Orthorhombic Ca2CoNiIn4 from first principles

Ca2CoNiIn4 was modelled from CaNiIn2 (Cmcm) by replacing 50% of the Ni by Au in an ordered pattern, then replacing Au by Co.

r2SCAN: meta-GGA DFT (our DFT code), gave the structure
PBEsol: plane-wave DFT (our DFT code), relaxed for itself
MACE-MPA-0: machine-learned potential, relaxed for itself

Computing times, on virtual CPUs of a shared AMD EPYC server
Method | k-points | One run
r2SCAN (our DFT code) | 9×9×5 | 2.2 min on 1 CPU
PBEsol (our DFT code) | 9×9×5 | 72 s on 1 CPU
v2-sregTM (VASP) | 9×9×5 | not given
r2SCAN (our DFT code, second run) | 9×9×5 | 1.8 min on 1 CPU
MACE-MPA-0 | n/a | under 1 s on 1 CPU
One run is the wall time to compute the 8-atom cell from scratch, at fixed geometry with those k-points, plus any analysis of its bands, orbitals and charges, which differs between methods.

The properties listed below are for a state with no moment on Co or Ni. The density of states is a broadened average over interpolated bands, and can be 20% or more from the value at the Fermi level itself. A review of the runs doubts the density of states, highest phonon at Γ, formation energy and volume per atom from r2SCAN (our DFT code) and r2SCAN (our DFT code, second run), as a missing or small moment may come from starting with too little spin, or none.

Formation energy (eV/atom): r2SCAN gives −0.310, PBEsol gives −0.315, MACE-MPA-0 gives −0.298
Volume per atom (Å³): r2SCAN gives 21.28, PBEsol gives 20.68, MACE-MPA-0 gives 21.96
Bulk modulus (GPa): PBEsol gives 66, MACE-MPA-0 gives 51
Density of states at E_F (states/eV per atom): r2SCAN gives 0.64, PBEsol gives 0.65
Shear modulus (GPa): PBEsol gives 33, MACE-MPA-0 gives 31
Debye temperature from elasticity (K): PBEsol gives 271, MACE-MPA-0 gives 264
Highest phonon at Γ (cm⁻¹): r2SCAN gives 192, PBEsol gives 195, MACE-MPA-0 gives 167

It has no band gap in r2SCAN, and the states at the Fermi level are mainly In p and Co d.

At 0 K, r2SCAN finds no imaginary vibration at the zone centre.

The crystal is orthorhombic (Amm2). Its primitive cell in POSCAR format:
Ca2CoNiIn4
1.0
2.1509 -5.2374 0
2.1509 5.2374 0
0 0 7.5569
Ca Co Ni In
2 1 1 4
Direct
0.941 0.059 0.25
0.06 0.94 0.75
0.2177 0.7823 0.25
0.7822 0.2178 0.75
0.6525 0.3475 0.0541
0.3471 0.6529 0.948
0.3471 0.6529 0.552
0.6525 0.3475 0.4459